Relaxed structures: HfSnS2Se2

In HfSnS2Se2, a fraction x of the Hf atoms was replaced by Nb. Every composition used one cell of 12 atoms with 2 of these sites, and the atoms and the lattice relaxed.

HfSnS2Se2 (P-1), relaxed in r2SCAN+D3(BJ):
{"group": "P-1", "cell": {"a": 3.707, "b": 6.464, "c": 7.176, "alpha": 116.17, "beta": 104.96, "gamma": 90.0}, "sites": [["Hf", "1e", 0.5, 0.5, 0], ["S", "2i", 0.3845, 0.718, 0.7689], ["Se", "2i", 0.13, 0.7889, 0.2602], ["Sn", "1a", 0, 0, 0]]}

HfSnS2Se2 (P-1), relaxed in rVV10:
{"group": "P-1", "cell": {"a": 3.764, "b": 6.621, "c": 7.114, "alpha": 117.06, "beta": 105.31, "gamma": 90.01}, "sites": [["Hf", "1e", 0.5, 0.5, 0], ["S", "2i", 0.3807, 0.707, 0.7608], ["Se", "2i", 0.1349, 0.7906, 0.2703], ["Sn", "1a", 0, 0, 0]]}

HfSnS2Se2 (started in P-1), relaxed in HSE06+D3(BJ):
{"group": "C2/m", "cell": {"a": 13.438, "b": 3.67, "c": 6.382, "beta": 117.6}, "sites": [["Hf", "2d", 0, 0.5, 0.5], ["S", "4i", 0.12, 0.5, 0.2837], ["Se", "4i", 0.1349, 0, 0.7938], ["Sn", "2a", 0, 0, 0]]}

HfNbSn2S4Se4 (P-1), relaxed in rVV10:
{"group": "P-1", "cell": {"a": 7.04, "b": 7.1, "c": 7.477, "alpha": 105.3, "beta": 105.4, "gamma": 114.65}, "sites": [["Hf", "1h", 0.5, 0.5, 0.5], ["Nb", "1e", 0.5, 0.5, 0], ["S", "2i", 0.0579, 0.3023, 0.3396], ["S", "2i", 0.0701, 0.3065, 0.844], ["Se", "2i", 0.4826, 0.2115, 0.168], ["Se", "2i", 0.4833, 0.2117, 0.6793], ["Sn", "1a", 0, 0, 0], ["Sn", "1b", 0, 0, 0.5]]}

HfNbSn2S4Se4 (P-1), relaxed in HSE06+D3(BJ):
{"group": "P-1", "cell": {"a": 6.843, "b": 6.918, "c": 7.219, "alpha": 105.17, "beta": 105.28, "gamma": 115.03}, "sites": [["Hf", "1h", 0.5, 0.5, 0.5], ["Nb", "1e", 0.5, 0.5, 0], ["S", "2i", 0.05, 0.2968, 0.3357], ["S", "2i", 0.0627, 0.3009, 0.8408], ["Se", "2i", 0.4805, 0.2072, 0.1657], ["Se", "2i", 0.4808, 0.2071, 0.6782], ["Sn", "1a", 0, 0, 0], ["Sn", "1b", 0, 0, 0.5]]}

NbSnS2Se2 (P-1), relaxed in r2SCAN+D3(BJ):
{"group": "P-1", "cell": {"a": 3.616, "b": 6.553, "c": 6.947, "alpha": 62.92, "beta": 74.92, "gamma": 89.99}, "sites": [["Nb", "1e", 0.5, 0.5, 0], ["S", "2i", 0.3821, 0.695, 0.2351], ["Se", "2i", 0.1332, 0.7886, 0.7337], ["Sn", "1a", 0, 0, 0]]}

NbSnS2Se2 (P-1), relaxed in rVV10:
{"group": "P-1", "cell": {"a": 3.711, "b": 6.708, "c": 6.921, "alpha": 61.82, "beta": 74.46, "gamma": 89.96}, "sites": [["Nb", "1e", 0.5, 0.5, 0], ["S", "2i", 0.3783, 0.6824, 0.2428], ["Se", "2i", 0.1372, 0.7893, 0.7255], ["Sn", "1a", 0, 0, 0]]}

NbSnS2Se2 (P-1), relaxed in HSE06+D3(BJ):
{"group": "P-1", "cell": {"a": 3.537, "b": 6.477, "c": 6.725, "alpha": 117.54, "beta": 105.24, "gamma": 90.0}, "sites": [["Nb", "1e", 0.5, 0.5, 0], ["S", "2i", 0.3772, 0.6904, 0.7547], ["Se", "2i", 0.1387, 0.794, 0.2772], ["Sn", "1a", 0, 0, 0]]}
